Relaxed structures: Pt3S2Se2Te2

In Pt3S2Se2Te2, one S atom in 8 (site 2 of 2) was replaced by N, P or As. All runs used one cell of 36 atoms, in which the atoms and the lattice relaxed.

Pt3S2Se2Te2 (P3m1), relaxed in r2SCAN+D3(BJ):
{"group": "P3m1", "cell": {"a": 3.783, "c": 15.395}, "sites": [["Pt", "1b", "1/3", "2/3", 0.3482], ["Pt", "1b", "1/3", "2/3", 0.6577], ["Pt", "1b", "1/3", "2/3", 0.9891], ["S", "1a", 0, 0, 0.5812], ["S", "1a", 0, 0, 0.9152], ["Se", "1c", "2/3", "1/3", 0.0708], ["Se", "1c", "2/3", "1/3", 0.4332], ["Te", "1a", 0, 0, 0.254], ["Te", "1c", "2/3", "1/3", 0.7506]]}

N substituting for S (site 2 of 2) in Pt3S2Se2Te2 (P3m1), 1 in 8, relaxed in r2SCAN+D3(BJ):
{"group": "P3m1", "cell": {"a": 7.539, "c": 15.17}, "sites": [["N", "1a", 0, 0, 0.075], ["Pt", "1c", "2/3", "1/3", 0.0153], ["Pt", "1c", "2/3", "1/3", 0.3341], ["Pt", "1c", "2/3", "1/3", 0.6528], ["Pt", "3d", 0.1606, 0.3213, 0.0171], ["Pt", "3d", 0.1664, 0.3328, 0.3379], ["Pt", "3d", 0.1669, 0.3337, 0.6526], ["S", "1a", 0, 0, 0.4153], ["S", "3d", 0.5014, 0.0029, 0.0906], ["S", "3d", 0.5016, 0.0033, 0.4145], ["Se", "1b", "1/3", "2/3", 0.5659], ["Se", "1b", "1/3", "2/3", 0.9382], ["Se", "3d", 0.329, 0.1645, 0.9345], ["Se", "3d", 0.3337, 0.1668, 0.5661], ["Te", "1a", 0, 0, 0.748], ["Te", "1b", "1/3", "2/3", 0.2446], ["Te", "3d", 0.0001, 0.5, 0.7489], ["Te", "3d", 0.328, 0.164, 0.2414]]}

N substituting for S (site 2 of 2) in Pt3S2Se2Te2 (P3m1), 1 in 8, relaxed in rVV10:
{"group": "P3m1", "cell": {"a": 7.709, "c": 15.29}, "sites": [["N", "1a", 0, 0, 0.0725], ["Pt", "1c", "2/3", "1/3", 0.0124], ["Pt", "1c", "2/3", "1/3", 0.3344], ["Pt", "1c", "2/3", "1/3", 0.6556], ["Pt", "3d", 0.1603, 0.3205, 0.0143], ["Pt", "3d", 0.1664, 0.3327, 0.3383], ["Pt", "3d", 0.1669, 0.3339, 0.6552], ["S", "1a", 0, 0, 0.4167], ["S", "3d", 0.5015, 0.003, 0.0889], ["S", "3d", 0.5017, 0.0034, 0.4157], ["Se", "1b", "1/3", "2/3", 0.5672], ["Se", "1b", "1/3", "2/3", 0.9343], ["Se", "3d", 0.3291, 0.1646, 0.9306], ["Se", "3d", 0.3339, 0.167, 0.5675], ["Te", "1a", 0, 0, 0.7515], ["Te", "1b", "1/3", "2/3", 0.244], ["Te", "3d", 0.0004, 0.5002, 0.7526], ["Te", "3d", 0.3278, 0.1639, 0.2405]]}

P substituting for S (site 2 of 2) in Pt3S2Se2Te2 (P3m1), 1 in 8, relaxed in r2SCAN+D3(BJ):
{"group": "P3m1", "cell": {"a": 7.588, "c": 15.088}, "sites": [["P", "1a", 0, 0, 0.0883], ["Pt", "1c", "2/3", "1/3", 0.0136], ["Pt", "1c", "2/3", "1/3", 0.3371], ["Pt", "1c", "2/3", "1/3", 0.653], ["Pt", "3d", 0.1657, 0.3315, 0.0138], ["Pt", "3d", 0.1666, 0.3332, 0.338], ["Pt", "3d", 0.1667, 0.3335, 0.6546], ["S", "1a", 0, 0, 0.4159], ["S", "3d", 0.0018, 0.5009, 0.0872], ["S", "3d", 0.5003, 0.0005, 0.4154], ["Se", "1b", "1/3", "2/3", 0.568], ["Se", "1b", "1/3", "2/3", 0.9223], ["Se", "3d", 0.3296, 0.1648, 0.9329], ["Se", "3d", 0.3325, 0.1662, 0.5677], ["Te", "1a", 0, 0, 0.7495], ["Te", "1b", "1/3", "2/3", 0.2447], ["Te", "3d", 0.3305, 0.1653, 0.2436], ["Te", "3d", 0.5007, 0.0014, 0.7494]]}

P substituting for S (site 2 of 2) in Pt3S2Se2Te2 (P3m1), 1 in 8, relaxed in rVV10:
{"group": "P3m1", "cell": {"a": 7.753, "c": 15.307}, "sites": [["P", "1a", 0, 0, 0.0849], ["Pt", "1c", "2/3", "1/3", 0.011], ["Pt", "1c", "2/3", "1/3", 0.3387], ["Pt", "1c", "2/3", "1/3", 0.6545], ["Pt", "3d", 0.1655, 0.331, 0.0111], ["Pt", "3d", 0.1667, 0.3333, 0.3395], ["Pt", "3d", 0.1668, 0.3335, 0.6558], ["S", "1a", 0, 0, 0.4181], ["S", "3d", 0.002, 0.501, 0.0854], ["S", "3d", 0.5002, 0.0003, 0.4174], ["Se", "1b", "1/3", "2/3", 0.5684], ["Se", "1b", "1/3", "2/3", 0.9195], ["Se", "3d", 0.3301, 0.165, 0.9294], ["Se", "3d", 0.3327, 0.1664, 0.5683], ["Te", "1a", 0, 0, 0.7515], ["Te", "1b", "1/3", "2/3", 0.2452], ["Te", "3d", 0.331, 0.1655, 0.2445], ["Te", "3d", 0.5005, 0.001, 0.7514]]}

As substituting for S (site 2 of 2) in Pt3S2Se2Te2 (P3m1), 1 in 8, relaxed in r2SCAN+D3(BJ):
{"group": "P3m1", "cell": {"a": 7.601, "c": 15.144}, "sites": [["As", "1a", 0, 0, 0.0925], ["Pt", "1c", "2/3", "1/3", 0.0117], ["Pt", "1c", "2/3", "1/3", 0.3397], ["Pt", "1c", "2/3", "1/3", 0.653], ["Pt", "3d", 0.1667, 0.3334, 0.6549], ["Pt", "3d", 0.1668, 0.3335, 0.3397], ["Pt", "3d", 0.1682, 0.3364, 0.0105], ["S", "1a", 0, 0, 0.4175], ["S", "3d", 0.0003, 0.5002, 0.4169], ["S", "3d", 0.004, 0.502, 0.084], ["Se", "1b", "1/3", "2/3", 0.5688], ["Se", "1b", "1/3", "2/3", 0.9163], ["Se", "3d", 0.3294, 0.1647, 0.9317], ["Se", "3d", 0.3322, 0.1661, 0.5685], ["Te", "1a", 0, 0, 0.7494], ["Te", "1b", "1/3", "2/3", 0.2463], ["Te", "3d", 0.3316, 0.1658, 0.2464], ["Te", "3d", 0.5007, 0.0015, 0.7489]]}

As substituting for S (site 2 of 2) in Pt3S2Se2Te2 (P3m1), 1 in 8, relaxed in rVV10:
{"group": "P3m1", "cell": {"a": 7.766, "c": 15.365}, "sites": [["As", "1a", 0, 0, 0.0906], ["Pt", "1c", "2/3", "1/3", 0.0099], ["Pt", "1c", "2/3", "1/3", 0.3409], ["Pt", "1c", "2/3", "1/3", 0.6541], ["Pt", "3d", 0.1667, 0.3333, 0.6558], ["Pt", "3d", 0.1668, 0.3337, 0.3409], ["Pt", "3d", 0.1683, 0.3366, 0.0085], ["S", "1a", 0, 0, 0.4192], ["S", "3d", 0.0006, 0.5003, 0.4185], ["S", "3d", 0.0047, 0.5024, 0.0828], ["Se", "1b", "1/3", "2/3", 0.5689], ["Se", "1b", "1/3", "2/3", 0.9136], ["Se", "3d", 0.3296, 0.1648, 0.929], ["Se", "3d", 0.3324, 0.1662, 0.5687], ["Te", "1a", 0, 0, 0.7511], ["Te", "1b", "1/3", "2/3", 0.2465], ["Te", "3d", 0.3318, 0.1659, 0.2469], ["Te", "3d", 0.5006, 0.0011, 0.7506]]}
